Relaxed structures: HfZrTi2O8

One point defect at a time was put into HfZrTi2O8: O vacancy (site 2 of 4); Hf-on-Ti antisite (site 1 of 2). The perfect cell has 24 atoms. Its lattice was held, and the atoms relaxed.

HfZrTi2O8 (P2), relaxed in r2SCAN (VASP):
{"group": "P2", "cell": {"a": 4.892, "b": 5.173, "c": 5.03, "beta": 97.14}, "sites": [["Hf", "1a", 0, 0.236, 0], ["O", "2e", 0.2377, 0.925, 0.8419], ["O", "2e", 0.2377, 0.0781, 0.338], ["O", "2e", 0.2544, 0.4343, 0.7469], ["O", "2e", 0.2553, 0.5632, 0.2444], ["Ti", "1c", 0.5, 0.6951, 0], ["Ti", "1d", 0.5, 0.3041, 0.5], ["Zr", "1b", 0, 0.7636, 0.5]]}

HfZrTi2O8 (P2), relaxed in PBEsol (Quantum ESPRESSO):
{"group": "P2", "cell": {"a": 4.881, "b": 5.101, "c": 5.023, "beta": 97.65}, "sites": [["Hf", "1a", 0, 0.2372, 0], ["O", "2e", 0.2381, 0.072, 0.3427], ["O", "2e", 0.2382, 0.9304, 0.8457], ["O", "2e", 0.2525, 0.5571, 0.2356], ["O", "2e", 0.2526, 0.4409, 0.7378], ["Ti", "1c", 0.5, 0.6955, 0], ["Ti", "1d", 0.5, 0.304, 0.5], ["Zr", "1b", 0, 0.7628, 0.5]]}

A neutral O vacancy (site 2 of 4) in HfZrTi2O8 (P2), 24-atom cell, relaxed in r2SCAN (VASP):
23
Lattice="-4.5613 0 4.7235 4.8834 -5.1731 0.2963 4.8834 5.1731 0.2963" pbc="T T T"
Hf 4.835 3.913 0.333
O 1.21 0.345 0.82
O 6.185 0.339 1.267
O 3.729 -2.911 1.414
O 1.332 -2.261 1.365
O 3.756 2.246 1.369
O 6.197 -2.268 1.673
O -1.056 -0.392 1.673
O 3.836 -0.403 1.912
Zr 0.154 1.206 2.49
Ti 2.601 -1.57 2.649
Ti 2.493 3.685 2.7
Zr 5.019 1.267 2.771
O 1.418 -0.365 3.431
O -1.032 -2.243 3.658
O 1.467 -2.924 3.865
O 3.867 -2.27 3.932
O 1.459 2.351 3.905
O -0.882 0.355 4.149
O 4.081 0.377 4.46
Ti -2.123 1.553 4.853
Hf 0.311 -1.236 5.012
Ti 2.79 1.573 5.15

A neutral O vacancy (site 2 of 4) in HfZrTi2O8 (P2), 24-atom cell, relaxed in PBEsol (Quantum ESPRESSO):
23
Lattice="-4.5274 0 4.6937 4.8709 -5.1009 0.3175 4.8709 5.1009 0.3175" pbc="T T T"
Hf 4.815 3.858 0.353
O 1.197 0.305 0.798
O 6.159 0.314 1.241
O 3.73 -2.836 1.388
O 1.323 -2.262 1.408
O 3.721 2.265 1.375
O 6.173 -2.28 1.735
O -1.064 -0.347 1.699
O 3.84 -0.367 1.956
Zr 0.157 1.201 2.497
Ti 2.607 -1.549 2.652
Ti 2.545 3.574 2.676
Zr 5.033 1.243 2.793
O 1.433 -0.318 3.394
O -0.994 -2.25 3.597
O 1.467 -2.848 3.901
O 3.88 -2.273 3.902
O 1.474 2.383 3.94
O -0.845 0.333 4.17
O 4.097 0.35 4.493
Ti -2.116 1.518 4.826
Hf 0.347 -1.208 5.009
Ti 2.812 1.557 5.149

A neutral Hf-on-Ti antisite (site 1 of 2) in HfZrTi2O8 (P2), 24-atom cell, relaxed in r2SCAN (VASP):
24
Lattice="-4.5613 0 4.7235 4.8834 -5.1731 0.2963 4.8834 5.1731 0.2963" pbc="T T T"
Hf 4.883 -1.233 0.296
Hf 4.883 3.958 0.296
Ti 7.318 1.561 0.475
O 1.281 0.37 0.885
O 6.139 0.341 1.22
O 1.305 -2.252 1.368
O 3.72 2.266 1.407
O 3.694 -2.906 1.451
O 6.15 -2.291 1.627
O -0.962 -0.323 1.568
O 3.833 -0.395 1.901
Zr 0.177 1.224 2.486
Ti 2.603 -1.561 2.658
Hf 2.603 3.644 2.658
Zr 5.029 1.224 2.83
O 1.373 -0.395 3.415
O -0.945 -2.291 3.689
O 6.167 -0.323 3.748
O 1.512 -2.906 3.865
O 3.901 -2.252 3.948
O 1.485 2.266 3.909
O -0.933 0.341 4.096
O 3.925 0.37 4.431
Ti -2.112 1.561 4.841

A neutral Hf-on-Ti antisite (site 1 of 2) in HfZrTi2O8 (P2), 24-atom cell, relaxed in PBEsol (Quantum ESPRESSO):
24
Lattice="-4.5274 0 4.6937 4.8709 -5.1009 0.3175 4.8709 5.1009 0.3175" pbc="T T T"
Hf 4.871 -1.22 0.317
Hf 4.871 3.907 0.317
Ti 7.303 1.538 0.506
O 1.285 0.33 0.871
O 6.129 0.304 1.225
O 3.699 -2.829 1.418
O 1.298 -2.258 1.422
O 3.724 2.264 1.375
O -0.956 -0.282 1.574
O 6.135 -2.292 1.692
O 3.83 -0.356 1.938
Zr 0.188 1.209 2.49
Ti 2.607 -1.54 2.664
Hf 2.607 3.595 2.664
Zr 5.027 1.209 2.839
O 1.384 -0.356 3.39
O -0.92 -2.292 3.637
O 6.171 -0.282 3.755
O 1.516 -2.829 3.91
O 3.917 -2.258 3.907
O 1.491 2.264 3.954
O -0.915 0.304 4.104
O 3.93 0.33 4.457
Ti -2.088 1.538 4.823
